Zr4CrN5 (Immm)

The starting structure is that of ZrN (Fm-3m), with 1/5 of the Zr replaced by Cr in one ordered arrangement.

How was it computed?
We optimised the atoms and lattice with plane-wave PBEsol, keeping the symmetry. We then ran the hybrid HSE06 on the result. For comparison we relaxed it with the machine-learned potential PET-OMat-S.

Computing times, on virtual CPUs of a shared Intel Xeon (Granite Rapids) server
Method | k-points | One run
PBEsol | 11×11×11 | 76 s on 12 CPUs
HSE06 | 6×6×6 | 1.8 min on 16 CPUs
PET-OMat-S | n/a | under 1 s on 1 CPU
One run is the wall time to compute the 10-atom cell from scratch, at fixed geometry with those k-points, plus any analysis of its bands, orbitals and charges, which differs between methods.

The density of states is a broadened average over interpolated bands, and can be 20% or more from the value at the Fermi level itself. Bulk Zr4CrN5 was computed with parallel spins. At its relaxed geometry under PBEsol, the lower of two antiparallel starts ends about 35 meV per magnetic atom higher, and no other order was tried.

Where are the atoms?
data_Zr4CrN5
_symmetry_space_group_name_H-M 'Immm'
_symmetry_Int_Tables_number 71
_cell_length_a 3.169
_cell_length_b 4.51
_cell_length_c 15.732
_cell_angle_alpha 90
_cell_angle_beta 90
_cell_angle_gamma 90
loop_
_atom_site_label
_atom_site_fract_x
_atom_site_fract_y
_atom_site_fract_z
N1 0 0 0.1994
N2 0 0 0.4077
N3 0 0 0
Cr1 0 0.5 0
Zr1 0 0.5 0.1986
Zr2 0.5 0 0.0969

What does the calculation predict?
Property | Method and value
Formation energy (eV/atom) | PBEsol gives −1.608, PET-OMat-S gives −1.501
Spin moment per atom (μB) | PBEsol gives 0.25, HSE06 gives 0.31
Volume per atom (Å³) | PBEsol gives 11.24, PET-OMat-S gives 11.58
Bulk modulus (GPa) | PET-OMat-S gives 232
Density of states at E_F (states/eV per atom) | PBEsol gives 0.33

It has no band gap in PBEsol, and the states at the Fermi level are mainly Zr d and Cr d.

What is known of its stability?
At 0 K, PET-OMat-S finds no imaginary vibration in a supercell of 80 atoms.